Relaxed structures: Cs2TlBiBr6

In Cs2TlBiBr6, every Bi atom was replaced by Sc, As, Sb or Au. Each began in the structure of Cs2TlBiBr6, and the atoms and the lattice relaxed within its symmetry.

Cs2TlScBr6 (Fm-3m), unstable to distortion according to a learned potential, relaxed in PBE (VASP):
{"group": "Fm-3m", "cell": {"a": 11.754}, "sites": [["Br", "24e", 0, 0, 0.2269], ["Cs", "8c", 0.25, 0.25, 0.25], ["Sc", "4a", 0, 0, 0], ["Tl", "4b", 0, 0, 0.5]]}

Cs2TlAsBr6 (Fm-3m), relaxed in PBE (VASP):
{"group": "Fm-3m", "cell": {"a": 11.655}, "sites": [["As", "4a", 0, 0, 0], ["Br", "24e", 0, 0, 0.2296], ["Cs", "8c", 0.25, 0.25, 0.25], ["Tl", "4b", 0, 0, 0.5]]}

Cs2TlSbBr6 (Fm-3m), unstable to distortion according to a learned potential, relaxed in PBE (VASP):
{"group": "Fm-3m", "cell": {"a": 11.966}, "sites": [["Br", "24e", 0, 0, 0.2355], ["Cs", "8c", 0.25, 0.25, 0.25], ["Sb", "4a", 0, 0, 0], ["Tl", "4b", 0, 0, 0.5]]}

Cs2TlAuBr6 (Fm-3m), relaxed in PBE (VASP):
{"group": "Fm-3m", "cell": {"a": 11.344}, "sites": [["Au", "4a", 0, 0, 0], ["Br", "24e", 0, 0, 0.2395], ["Cs", "8c", 0.25, 0.25, 0.25], ["Tl", "4b", 0, 0, 0.5]]}

Cs2TlAuBr6 (Fm-3m), held on the lattice of Cs2TlBiBr6, relaxed in PBE (VASP):
{"group": "Fm-3m", "cell": {"a": 12.095}, "sites": [["Au", "4a", 0, 0, 0], ["Br", "24e", 0, 0, 0.2274], ["Cs", "8c", 0.25, 0.25, 0.25], ["Tl", "4b", 0, 0, 0.5]]}
